Relaxed structures: AlVO4

Films of AlVO4 with (100) faces were cut to different thicknesses. Each has the bulk's composition, and bare surfaces. The in-plane lattice was held at the bulk's, and all atoms relaxed.

AlVO4 (I-4m2), relaxed in LDA (CP2K):
{"group": "I-4m2", "cell": {"a": 3.638, "c": 8.912}, "sites": [["Al", "2d", 0, 0.5, 0.75], ["O", "4e", 0, 0, 0.2075], ["O", "4f", 0, 0.5, 0.537], ["V", "2a", 0, 0, 0]]}

The (100) surface of AlVO4 (I-4m2), 3.7 Å film, relaxed in PBE (VASP):
12
Lattice="9.1511 0 0 0 3.6975 0 0 0 14.8488" pbc="T T F"
O 0.614 0 6.085
O 6.097 1.849 6.419
O 2.73 1.849 6.498
Al 2.384 0 6.719
O 4.17 0 7.016
V 4.596 1.849 7.177
V 0.02 0 7.672
O 8.746 1.849 7.833
Al 6.96 1.849 8.13
O 1.521 0 8.43
O 7.305 0 8.351
O 5.189 1.849 8.764

The (100) surface of AlVO4 (I-4m2), 3.7 Å film, relaxed in LDA (CP2K):
12
Lattice="8.9118 0 0 0 3.6376 0 0 0 14.8488" pbc="T T F"
O 0.557 0 6.117
O 5.981 1.819 6.447
O 2.642 1.819 6.48
Al 2.315 0 6.689
O 4.078 0 6.964
V 4.478 1.819 7.15
V 0.022 0 7.699
O 8.534 1.819 7.885
Al 6.771 1.819 8.159
O 1.525 0 8.402
O 7.098 0 8.368
O 5.013 1.819 8.731

The (100) surface of AlVO4 (I-4m2), 5.5 Å film, relaxed in PBE (VASP):
18
Lattice="9.1511 0 0 0 3.6975 0 0 0 16.6975" pbc="T T F"
O 5.861 1.849 5.652
O 2.709 1.849 6.074
O 0.522 0 6.61
Al 2.311 0 6.564
O 4.191 0 6.603
V 4.56 1.849 6.586
V 0.146 0 8.349
O 2.119 0 8.349
O 7.236 0 8.349
O 5.236 1.849 8.349
Al 7.058 1.849 8.349
O 8.818 1.849 8.349
O 0.522 0 10.088
Al 2.311 0 10.134
O 4.191 0 10.095
V 4.56 1.849 10.112
O 2.709 1.849 10.623
O 5.861 1.849 11.046

The (100) surface of AlVO4 (I-4m2), 5.5 Å film, relaxed in LDA (CP2K):
18
Lattice="8.9118 0 0 0 3.6376 0 0 0 16.6975" pbc="T T F"
O 5.819 1.819 5.807
O 2.626 1.819 6.106
O 0.485 0 6.635
Al 2.24 0 6.58
O 4.093 0 6.589
V 4.452 1.819 6.616
V 0.12 0 8.349
O 2.068 0 8.349
O 7.005 0 8.349
O 5.032 1.819 8.349
Al 6.838 1.819 8.349
O 8.575 1.819 8.349
O 0.485 0 10.062
Al 2.24 0 10.118
O 4.093 0 10.109
V 4.452 1.819 10.082
O 2.626 1.819 10.592
O 5.819 1.819 10.89

The (100) surface of AlVO4 (I-4m2), 7.4 Å film, relaxed in PBE (VASP):
24
Lattice="9.1511 0 0 0 3.6975 0 0 0 18.5463" pbc="T T F"
O 5.63 1.849 5.01
O 2.532 1.849 6.063
O 0.361 0 6.231
V 4.611 1.849 6.234
O 4.107 0 6.286
Al 2.321 0 6.376
O 5.485 1.849 7.746
V 0.069 0 7.86
O 1.85 0 8.234
O 8.899 1.849 8.231
O 7.421 0 8.404
Al 7.046 1.849 8.584
Al 2.47 0 9.963
O 2.845 1.849 10.142
O 4.323 0 10.316
O 6.425 1.849 10.312
V 4.645 1.849 10.686
O 0.909 0 10.8
Al 6.897 1.849 12.17
V 0.035 0 12.312
O 4.937 1.849 12.315
O 8.682 1.849 12.26
O 7.107 0 12.484
O 1.055 0 13.537
